Relaxed structures: Hf3SnO8

In Hf3SnO8, one Hf atom in 6 (site 1 of 2) was replaced by Al or Bi. All runs used one cell of 24 atoms, in which the atoms and the lattice relaxed.

Hf3SnO8 (Immm), relaxed in r2SCAN (VASP):
{"group": "Immm", "cell": {"a": 6.414, "b": 6.782, "c": 6.818}, "sites": [["Hf", "2a", 0, 0, 0], ["Hf", "4f", 0.2486, 0.5, 0], ["O", "4g", 0, 0.3052, 0], ["O", "4h", 0, 0.1951, 0.5], ["O", "8m", 0.2491, 0.5, 0.3048], ["Sn", "2b", 0, 0.5, 0.5]]}

Hf3SnO8 (Immm), relaxed in vdW-DF-cx (SIESTA):
{"group": "Immm", "cell": {"a": 6.477, "b": 6.803, "c": 6.849}, "sites": [["Hf", "2a", 0, 0, 0], ["Hf", "4f", 0.2477, 0.5, 0], ["O", "4g", 0, 0.3058, 0], ["O", "4h", 0, 0.1926, 0.5], ["O", "8m", 0.2482, 0, 0.196], ["Sn", "2b", 0, 0.5, 0.5]]}

Al substituting for Hf (site 1 of 2) in Hf3SnO8 (Immm), 1 in 6, spin-polarized, relaxed in r2SCAN (VASP):
24
Lattice="0 0 -6.3422 4.7559 4.7559 0 4.779 -4.779 0" pbc="T T T"
Hf 0 0 -6.325
Sn 4.767 -0.012 -6.315
O 1.471 1.471 -6.248
O 3.284 3.284 -6.248
O 3.834 -3.834 -4.758
Hf 2.39 -2.39 -4.751
O 0.945 -0.945 -4.758
Al 2.378 2.378 -4.782
O 5.762 -1.006 -4.746
O 3.773 0.983 -4.746
O 1.482 1.482 -3.265
O 3.274 3.274 -3.265
O 3.319 -1.46 -3.173
Sn 0 0 -3.201
Hf 4.767 -0.012 -3.194
O 6.216 1.437 -3.173
O 3.85 -3.85 -1.607
Hf 2.39 -2.39 -1.596
O 0.929 -0.929 -1.607
O 5.7 -0.944 -1.577
O 3.835 0.921 -1.577
Hf 2.378 2.378 -1.534
O 3.322 -1.457 -0.002
O 6.213 1.434 -0.002

Al substituting for Hf (site 1 of 2) in Hf3SnO8 (Immm), 1 in 6, spin-polarized, relaxed in PBEsol (VASP):
24
Lattice="0 0 -6.3364 4.7529 4.7529 0 4.7824 -4.7824 0" pbc="T T T"
Hf 0 0 -6.323
Sn 4.768 -0.015 -6.307
O 1.469 1.469 -6.245
O 3.284 3.284 -6.245
O 3.835 -3.835 -4.76
O 0.948 -0.948 -4.76
Al 2.376 2.376 -4.774
Hf 2.391 -2.391 -4.746
O 5.761 -1.008 -4.738
O 3.774 0.979 -4.738
O 1.479 1.479 -3.251
O 3.274 3.274 -3.251
O 3.319 -1.463 -3.169
Sn 0 0 -3.198
Hf 4.768 -0.015 -3.2
O 6.216 1.434 -3.169
O 3.85 -3.85 -1.599
Hf 2.391 -2.391 -1.594
O 0.933 -0.933 -1.599
O 5.701 -0.948 -1.577
O 3.834 0.919 -1.577
Hf 2.376 2.376 -1.548
O 3.32 -1.463 -0.002
O 6.216 1.433 -0.002

Al substituting for Hf (site 1 of 2) in Hf3SnO8 (Immm), 1 in 6, spin-polarized, relaxed in vdW-DF-cx (SIESTA):
24
Lattice="0 0 -6.4116 4.7722 4.7722 0 4.8041 -4.8041 0" pbc="T T T"
Hf 0 0 -6.397
Sn 4.788 -0.016 -6.383
O 1.475 1.475 -6.322
O 3.297 3.297 -6.322
O 3.85 -3.85 -4.83
Hf 2.402 -2.402 -4.799
O 0.954 -0.954 -4.83
O 5.787 -1.015 -4.783
O 3.789 0.983 -4.783
Al 2.386 2.386 -4.834
O 1.493 1.493 -3.285
O 3.279 3.279 -3.285
O 3.332 -1.472 -3.207
Sn 0 0 -3.235
Hf 4.788 -0.016 -3.239
O 6.245 1.441 -3.207
O 3.865 -3.865 -1.605
Hf 2.402 -2.402 -1.617
O 5.728 -0.955 -1.611
O 0.939 -0.939 -1.605
O 3.849 0.924 -1.611
Hf 2.386 2.386 -1.554
O 3.325 -1.479 -0.004
O 6.252 1.447 -0.004

Bi substituting for Hf (site 1 of 2) in Hf3SnO8 (Immm), 1 in 6, relaxed in r2SCAN (VASP):
24
Lattice="0 0 -6.5032 4.8309 4.8309 0 4.8508 -4.8508 0" pbc="T T T"
O 3.911 -3.911 -4.872
Hf 2.425 -2.425 -4.865
O 0.94 -0.94 -4.872
O 5.726 -0.895 -4.885
O 3.955 0.875 -4.885
Bi 2.415 2.415 -4.89
O 3.363 -1.488 -3.25
O 6.319 1.468 -3.25
Sn 0 0 -3.239
Hf 4.841 -0.01 -3.21
O 1.44 1.44 -3.148
O 3.391 3.391 -3.148
O 3.897 -3.897 -1.626
Hf 2.425 -2.425 -1.635
O 0.953 -0.953 -1.626
O 5.785 -0.954 -1.623
O 3.897 0.934 -1.623
Hf 2.415 2.415 -1.623
O 1.445 1.445 -0.107
O 3.385 3.385 -0.107
O 3.364 -1.487 -0.001
Hf 0 0 -0.014
Sn 4.841 -0.01 -0.028
O 6.318 1.467 -0.001

Bi substituting for Hf (site 1 of 2) in Hf3SnO8 (Immm), 1 in 6, relaxed in PBEsol (VASP):
24
Lattice="0 0 -6.4961 4.829 4.829 0 4.8497 -4.8497 0" pbc="T T T"
O 3.909 -3.909 -4.873
Hf 2.425 -2.425 -4.858
O 0.941 -0.941 -4.873
O 5.724 -0.895 -4.874
O 3.955 0.874 -4.874
Bi 2.414 2.414 -4.886
O 3.361 -1.489 -3.246
Sn 0 0 -3.237
Hf 4.839 -0.01 -3.202
O 6.318 1.468 -3.246
O 1.441 1.441 -3.144
O 3.388 3.388 -3.144
O 3.895 -3.895 -1.621
Hf 2.425 -2.425 -1.635
O 0.954 -0.954 -1.621
O 5.785 -0.956 -1.625
O 3.894 0.935 -1.625
Hf 2.414 2.414 -1.62
O 1.445 1.445 -0.109
O 3.384 3.384 -0.109
O 3.36 -1.49 0
Hf 0 0 -0.015
Sn 4.839 -0.01 -0.028
O 6.319 1.469 0

Bi substituting for Hf (site 1 of 2) in Hf3SnO8 (Immm), 1 in 6, relaxed in vdW-DF-cx (SIESTA):
24
Lattice="0 0 -6.5893 4.851 4.851 0 4.8756 -4.8756 0" pbc="T T T"
O 3.367 -1.508 -6.588
O 6.359 1.484 -6.588
O 3.929 -3.929 -4.956
O 0.947 -0.947 -4.956
Bi 2.425 2.425 -4.959
Hf 2.438 -2.438 -4.921
O 5.743 -0.892 -4.928
O 3.984 0.867 -4.928
O 3.375 -1.501 -3.291
Sn 0 0 -3.285
O 6.352 1.476 -3.291
Hf 4.863 -0.012 -3.239
O 1.454 1.454 -3.176
O 3.397 3.397 -3.176
Hf 2.438 -2.438 -1.662
O 5.816 -0.965 -1.661
O 3.911 0.94 -1.661
O 3.914 -3.914 -1.632
O 0.962 -0.962 -1.632
Hf 2.425 2.425 -1.64
O 1.449 1.449 -0.13
O 3.402 3.402 -0.13
Hf 0 0 -0.018
Sn 4.863 -0.012 -0.032
